Relaxed structures: K2CaC2O6

One point defect at a time was put into K2CaC2O6: O vacancy; K vacancy. The perfect cell has 33 atoms. Its lattice was held, and the atoms relaxed.

K2CaC2O6 (C2/m), relaxed in r2SCAN (VASP):
{"group": "C2/m", "cell": {"a": 9.345, "b": 5.396, "c": 6.751, "beta": 117.48}, "sites": [["C", "4i", 0.0873, 0.5, 0.7616], ["Ca", "2a", 0, 0, 0], ["K", "4i", 0.2087, 0, 0.626], ["O", "4i", 0.2252, 0.5, 0.76], ["O", "8j", 0.0178, 0.2924, 0.7605]]}

K2CaC2O6 (started in C2/m), relaxed in PBEsol (Quantum ESPRESSO) (doubtful: it relaxed to a cell whose proportions differ from the given one's by over 8%):
{"group": "R-3m", "cell": {"a": 5.361, "c": 17.989}, "sites": [["C", "6c", 0, 0, 0.4125], ["Ca", "3a", 0, 0, 0], ["K", "6c", 0, 0, 0.2091], ["O", "18h", 0.0547, 0.5274, 0.2537]]}

A neutral O vacancy in K2CaC2O6 (C2/m), 33-atom cell, relaxed in r2SCAN (VASP):
32
Lattice="1.5576 5.9897 -2.6978 -3.1151 5.9897 5.3955 9.3454 0 0" pbc="T T T"
Ca 1.585 5.98 -2.677
O 7.09 4.528 -1.559
O 2.718 4.72 -1.107
O 9.946 7.388 -1.111
O 1.803 1.515 -0.029
C 3.095 1.452 -0.018
K 6.243 2.137 0.016
K 0.044 3.793 -0.002
C 3.411 4.773 0
Ca 6.103 5.94 0
O 8.003 7.333 0.009
C 9.296 7.369 0.008
K 3.079 8.137 -0.002
O 3.734 1.432 1.108
O 2.701 4.717 1.096
O 0.599 7.412 1.128
O 7.073 4.503 1.559
O 5.291 7.417 1.586
O 4.01 10.545 1.596
O -0.307 4.562 2.643
K 4.634 3.708 2.736
C 7.745 4.542 2.667
Ca 1.569 5.972 2.677
C 4.654 7.416 2.714
O 3.362 7.46 2.726
K 7.771 8.193 2.686
K 1.54 9.703 2.656
C 4.64 10.546 2.726
O 5.935 10.554 2.744
O 7.119 4.539 3.8
O 5.314 7.395 3.825
O 0.637 7.415 4.264

A neutral O vacancy in K2CaC2O6 (C2/m), 33-atom cell, relaxed in PBEsol (Quantum ESPRESSO) (doubtful: it relaxed to a cell whose proportions differ from the given one's by over 8%):
32
Lattice="1.5476 5.9962 -2.6805 -3.0951 5.9962 5.3609 9.2854 0 0" pbc="T T T"
Ca 1.575 5.986 -2.663
O 7.044 4.543 -1.541
O 2.726 4.754 -1.109
O 9.88 7.381 -1.112
O 1.777 1.521 -0.031
C 3.069 1.453 -0.018
K 6.197 2.137 0.019
K 0.037 3.8 -0.001
C 3.408 4.806 0
Ca 6.059 5.947 -0.002
O 7.936 7.344 0.007
C 9.229 7.367 0.007
K 3.053 8.095 0.003
O 3.707 1.434 1.109
O 2.705 4.756 1.095
O 0.592 7.405 1.128
O 7.026 4.518 1.542
O 5.255 7.418 1.569
O 3.987 10.565 1.579
O -0.292 4.566 2.625
K 1.536 9.719 2.636
K 4.603 3.72 2.718
C 7.698 4.552 2.65
Ca 1.558 5.978 2.665
C 4.618 7.418 2.697
O 3.326 7.469 2.712
K 7.714 8.174 2.661
C 4.616 10.563 2.71
O 5.912 10.561 2.73
O 7.073 4.547 3.784
O 5.278 7.394 3.809
O 0.631 7.419 4.229

A neutral K vacancy in K2CaC2O6 (C2/m), 33-atom cell, spin-polarized, relaxed in r2SCAN (VASP):
32
Lattice="1.5576 5.9897 -2.6978 -3.1151 5.9897 5.3955 9.3454 0 0" pbc="T T T"
O 7.065 4.528 -1.582
O 0.686 7.501 -1.188
O 2.527 4.819 -1.031
K 0.107 3.688 -0.185
O 8.104 7.346 -0.085
C 0.042 7.391 -0.073
O 1.866 1.48 0.044
K 6.237 2.279 0.002
K 3.11 8.268 -0.005
C 3.148 1.423 0.053
O 4.445 4.504 0.069
C 3.159 4.626 0.073
Ca 6.259 5.965 0.057
O 0.694 7.346 1.033
O 3.78 1.425 1.183
O 2.51 4.528 1.184
O 7.172 4.462 1.533
O 5.227 7.375 1.569
O 3.948 10.494 1.58
C -1.528 4.54 2.647
O -0.241 4.462 2.649
Ca 1.494 5.965 2.702
O 3.316 7.414 2.713
C 4.61 7.413 2.696
K 1.358 9.611 2.717
C 4.588 10.616 2.696
O 5.86 10.809 2.691
K 4.756 3.622 2.88
O -2.168 4.658 3.756
O 5.26 7.469 3.802
O 0.701 7.375 4.351
Ca -3.078 6.037 5.331

A neutral K vacancy in K2CaC2O6 (C2/m), 33-atom cell, spin-polarized, relaxed in PBEsol (Quantum ESPRESSO) (doubtful: it relaxed to a cell whose proportions differ from the given one's by over 8%):
32
Lattice="1.5476 5.9962 -2.6805 -3.0951 5.9962 5.3609 9.2854 0 0" pbc="T T T"
O 7.018 4.541 -1.565
O 0.685 7.503 -1.187
O 2.502 4.814 -1.037
K 0.113 3.681 -0.196
C 0.04 7.395 -0.07
O 8.041 7.353 -0.082
O 1.847 1.47 0.049
K 6.197 2.283 0.003
K 3.089 8.279 -0.004
C 3.13 1.42 0.056
O 4.423 4.517 0.063
C 3.137 4.635 0.068
Ca 6.218 5.975 0.055
O 0.693 7.353 1.036
O 3.765 1.431 1.184
O 2.489 4.541 1.181
O 7.121 4.476 1.516
O 5.195 7.378 1.551
O 3.924 10.514 1.562
O -0.231 4.476 2.632
C -1.518 4.555 2.63
Ca 1.486 5.975 2.684
O 3.282 7.427 2.693
C 4.577 7.416 2.678
K 1.335 9.616 2.699
C 4.563 10.631 2.678
O 5.838 10.81 2.676
K 4.733 3.62 2.873
O -2.159 4.671 3.74
O 5.225 7.466 3.786
O 0.702 7.378 4.318
Ca -3.059 6.048 5.299
